Relaxed structures: Cs2Ag2TiS4

In Cs2Ag2TiS4, every S atom was replaced by Se or Te. Each began in the structure of Cs2Ag2TiS4, and the atoms and the lattice relaxed within its symmetry.

Cs2Ag2TiS4 (P42/mcm), relaxed in PBEsol (VASP):
{"group": "P4_2/mcm", "cell": {"a": 5.933, "c": 13.594}, "sites": [["Ag", "4e", 0, 0.5, 0.25], ["Cs", "4i", 0.2322, 0.2322, 0], ["S", "8o", 0.2819, 0.2819, 0.3507], ["Ti", "2d", 0.5, 0.5, 0.25]]}

Cs2Ag2TiS4 (P42/mcm), relaxed in LDA (CP2K):
{"group": "P4_2/mcm", "cell": {"a": 5.881, "c": 13.266}, "sites": [["Ag", "4e", 0, 0.5, 0.25], ["Cs", "4i", 0.229, 0.229, 0], ["S", "8o", 0.2816, 0.2816, 0.3527], ["Ti", "2d", 0.5, 0.5, 0.25]]}

Cs2Ag2TiSe4 (P42/mcm), relaxed in LDA (CP2K):
{"group": "P4_2/mcm", "cell": {"a": 6.075, "c": 13.757}, "sites": [["Ag", "4e", 0, 0.5, 0.25], ["Cs", "4i", 0.2313, 0.2313, 0], ["Se", "8o", 0.2771, 0.2771, 0.3553], ["Ti", "2d", 0.5, 0.5, 0.25]]}

Cs2Ag2TiTe4 (P42/mcm), relaxed in LDA (CP2K):
{"group": "P4_2/mcm", "cell": {"a": 6.381, "c": 14.733}, "sites": [["Ag", "4e", 0, 0.5, 0.25], ["Cs", "4i", 0.2387, 0.2387, 0], ["Te", "8o", 0.2675, 0.2675, 0.3562], ["Ti", "2d", 0.5, 0.5, 0.25]]}

Cs2Ag2TiSe4 (P42/mcm), held on the lattice of Cs2Ag2TiS4, relaxed in PBEsol (VASP):
{"group": "P4_2/mcm", "cell": {"a": 5.933, "c": 13.594}, "sites": [["Ag", "4e", 0, 0.5, 0.25], ["Cs", "4i", 0.2291, 0.2291, 0], ["Se", "8o", 0.2739, 0.2739, 0.3586], ["Ti", "2d", 0.5, 0.5, 0.25]]}

Cs2Ag2TiSe4 (P42/mcm), held on the lattice of Cs2Ag2TiS4, relaxed in LDA (CP2K):
{"group": "P4_2/mcm", "cell": {"a": 5.881, "c": 13.264}, "sites": [["Ag", "4e", 0, 0.5, 0.25], ["Cs", "4i", 0.2283, 0.2283, 0], ["Se", "8o", 0.2733, 0.2733, 0.3603], ["Ti", "2d", 0.5, 0.5, 0.25]]}
